Crystal record: Sc4Rh8Zn2InGe (C2/m)

Sc4Rh8Zn2InGe was built from Sc2Rh4ZnSn (R-3m) by replacing Sn by In, then replacing 50% of the In by Ge in an ordered pattern.

The geometry is from r2SCAN (our DFT code, 500 eV cutoff) under symmetry constraints. Values from the hybrid HSE06 (our DFT code) and PBEsol (our DFT code) follow a separate relaxation.

Computing times, on virtual CPUs of a shared AMD EPYC server
Method | k-points | One run
r2SCAN (our DFT code) | 7×4×7 | 1.9 min on 2 CPUs
r2SCAN (VASP) | 7×4×7 | not given
PBEsol (our DFT code) | 7×4×7 | 2.5 min on 1 CPU
r2SCAN+SOC (our DFT code) | 7×4×7 | 4.6 min on 8 CPUs
HISS (our DFT code) | 7×4×7 | 2.6 min on 12 CPUs
HSE06 (our DFT code) | 7×4×7 | 1.8 min on 12 CPUs
One run is the wall time to compute the 16-atom cell from scratch, at fixed geometry with those k-points, plus any analysis of its bands, orbitals and charges, which differs between methods.

HSE06 tends to make a metal's bands too wide and its moments too large, so a GGA is often nearer to measurement. The density of states is a broadened average over interpolated bands, and can be 20% or more from the value at the Fermi level itself.

The crystal is monoclinic (C2/m). Its primitive cell in POSCAR format:
Sc4Rh8Zn2InGe
1.0
2.2027 -3.8152 0
6.6186 3.8213 0.0101
-2.1962 1.2755 7.201
Sc Zn Rh Ge In
4 2 8 1 1
Direct
0.3793 0.1272 0.7586
0.8774 0.6254 0.7549
0.6226 0.8746 0.2451
0.1207 0.3728 0.2414
0.0004 0.0004 0.0008
0.4996 0.4996 0.9992
0.1887 0.0716 0.3775
0.6868 0.5514 0.3736
0.8132 0.9486 0.6264
0.3113 0.4284 0.6225
0.0599 0.6865 0.1199
0.5648 0.1872 0.1297
0.9352 0.3128 0.8703
0.4401 0.8135 0.8801
0.75 0.25 0.5
0.25 0.75 0.5

Property | Method and value
Formation energy (eV/atom) | r2SCAN gives −0.908, HSE06 gives −1.086, PBEsol gives −0.840
Volume per atom (Å³) | r2SCAN gives 15.16, HSE06 gives 15.13, PBEsol gives 14.89
Bulk modulus (GPa) | PBEsol gives 177
Density of states within 0.4 eV of E_F (states/eV per atom) | r2SCAN gives 0.24, HSE06 gives 0.18, PBEsol gives 0.27
Shear modulus (GPa) | PBEsol gives 78

It has no band gap in r2SCAN, and the states at the Fermi level are mainly Rh d and Sc d. It has none in HISS or HSE06 either.

At 0 K, PBEsol finds no imaginary vibration at the zone centre.